Monoclinic ZnYGaSe2Te2 from first principles

This crystal was derived from CdInGaSe2Te2 (C2) by replacing Cd by Zn, then replacing In by Y.

Method
The geometry is from PBEsol (VASP, 450 eV cutoff) under symmetry constraints. Single-point runs followed with the hybrid HSE06 (VASP). Values from the machine-learned potential PET-OMat-S follow a separate relaxation.

Computing times, on virtual CPUs of a shared Intel Xeon server
Method | k-points | One run
PBEsol (VASP) | 5×5×6 | 4.1 min on 1 CPU
TASK (VASP) | 5×5×6 | 7.4 min on 2 CPUs
HSE03 (VASP) | 3×3×3 | 8.6 min on 8 CPUs
HSE06 (VASP) | 3×3×3 | 7.2 min on 8 CPUs
PET-OMat-S | n/a | under 1 s on 1 CPU
One run is the wall time to compute the 7-atom cell from scratch, at fixed geometry with those k-points, plus any analysis of its bands, orbitals and charges, which differs between methods. Semilocal runs correct the energies, forces and stresses of HSE03 (VASP) and HSE06 (VASP) for a coarse k-mesh, and a single run's time leaves them out.

An atom moved by 1.0 Å as the cell relaxed, so its bonds may not be those that it was built with. The cell's proportions changed by 47% as it relaxed. Spin-orbit coupling is left out of the properties listed below, though the crystal holds Te. The HSE06 k-mesh is coarse, which can put its gap about 0.05 eV off.

Structure
The crystal is monoclinic (C2). Its primitive cell in POSCAR format:
ZnYGaSe2Te2
1.0
4.9178 4.6102 -0.1338
4.9178 -4.6102 -0.1338
-4.8043 0 -4.2165
Ga Se Zn Y Te
1 2 1 1 2
Direct
0.7667 0.2333 0.5
0.6839 0.8855 0.0199
0.1145 0.3161 0.9801
0.0121 0.9879 0
0.3961 0.6039 0
0.4192 0.1048 0.5165
0.8952 0.5808 0.4835

Properties
Band gap (eV): PBEsol gives 1.04, HSE06 gives 1.81
Formation energy (eV/atom): PBEsol gives −0.761, PET-OMat-S gives −0.799
Volume per atom (Å³): PBEsol gives 28.16, PET-OMat-S gives 30.02
Bulk modulus (GPa): PBEsol gives 35, PET-OMat-S gives 30
Harmonic-mean electron mass (m_e): PBEsol gives 0.534, HSE06 gives 0.461
Harmonic-mean hole mass (m_e): PBEsol gives 0.50, HSE06 gives 0.46

In PBEsol the gap is direct; the valence edge is mainly Se p and Te p; the conduction edge is mainly Y d.

Stability
At 0 K, PBEsol finds no imaginary vibration at the zone centre.